Magnetic moments of Cs2Fe4GeO9 (C2)

The starting structure is that of Cs2B4SiO9 (C2), with B replaced by Fe, and Si replaced by Ge.

Method
VASP relaxed the atoms and the lattice in PBE+U, with PBE PAW potentials (O, Fe_pv, Ge_d, Cs_sv), a 520 eV cutoff, Gaussian smearing of 0.05 eV, U = 5.3 eV on Fe d and 4×4×5 k-points along the computed cell's own vectors. r2SCAN was run once at that geometry, with no U, from the same starting spins. The spins are collinear and spin–orbit coupling is left out, so no moment has an orbital part. An atom's moment is the part within a sphere round it, so the atoms' moments needn't add up to the cell's. In a test, such moments on V to Ni lay typically 0.2 to 0.4 μB from measured ordered moments. In a test, a search of spin orders like the one below ended with antiparallel spins for three in four known antiferromagnets, and with parallel ones for seven in eight ferromagnets.

Computing times, on virtual CPUs of a shared server
Method | k-points | Work | Runs | Total CPU time
PBE+U (VASP) | 4×4×5 | 1 cell of 16 atoms, relaxed | 12 | 9.1 h
r2SCAN (VASP) | 4×4×5 | 1 cell of 16 atoms, fixed geometry | 1 | 2.4 h
A total includes any relaxation, mostly from another method's geometry, and further runs for band edges, spin states, other properties or references, whose cells and meshes can differ.

The atoms moved far, or the cell changed much in shape, as it relaxed. So its bonds may not be those of the starting structure. The PBE+U formation energy is against the pure elements, each relaxed by the same method but with no U on Fe. It includes the fitted corrections of Wang et al. (2021) that the Materials Project uses: −0.687 eV for each O and −2.256 eV for each Fe. In a test on known compounds, such values lay typically 0.05 eV per atom from measured enthalpies, and over 0.18 in one case of ten. It doesn't show whether the crystal is stable against other compounds.

Structure
The crystal is monoclinic (C2). Its 16-atom cell in fractional coordinates:
a, b, c = 8.662, 8.662, 8.161 Å; α, β, γ = 120.72°, 120.72°, 103.55°
O 0.0131 0.6915 0.1978
O 0.3085 0.9869 0.8022
O 0.4914 0.8763 0.5819
O 0.1237 0.5086 0.4181
O 0.8208 0.8428 0.5758
O 0.1572 0.1792 0.4242
O 0.3236 0.3511 0.2104
O 0.6489 0.6764 0.7896
O 0.1323 0.8677 0
Fe 0.144 0.0056 0.8886
Fe 0.9944 0.856 0.1114
Fe 0.2957 0.4063 0.4599
Fe 0.5937 0.7043 0.5401
Ge 0.2345 0.7655 0.5
Cs 0.5829 0.4171 0
Cs 0.7991 0.2009 0.5

Spin moments in μB, in the same order of atoms:
PBE+U: −0.10 0.10 −0.14 0.14 −0.03 0.03 0.07 −0.07 0.00 4.14 −4.14 4.15 −4.15 0.00 0.00 0.00
r2SCAN: −0.14 0.14 −0.18 0.18 −0.04 0.04 0.09 −0.09 0.00 3.88 −3.88 3.90 −3.90 0.00 0.00 0.00

Results
Property | Method and value
Net spin moment of the 16-atom cell | PBE+U gives 0.00 μB, r2SCAN gives 0.00 μB
Formation energy | PBE+U gives −1.772 eV/atom
Volume | PBE+U gives 20.99 Å³ per atom

In PBE+U the state given has antiparallel spins that cancel, and a gap at the computed k-points. Its spins started with sizes of 5 μB on Fe. The crystal was first relaxed from a start with parallel spins, and two other patterns of signs were then tried at that geometry. The lower lay 165 meV per atom of Fe below the first state, so it was relaxed in its turn and is the one given. The first had parallel spins, with a net moment of 20.00 μB for this cell. An order that wasn't tried may lie lower. The relaxation kept the symmetry of the atoms and their starting spins. Any distortions of under 0.02 Å were then averaged out.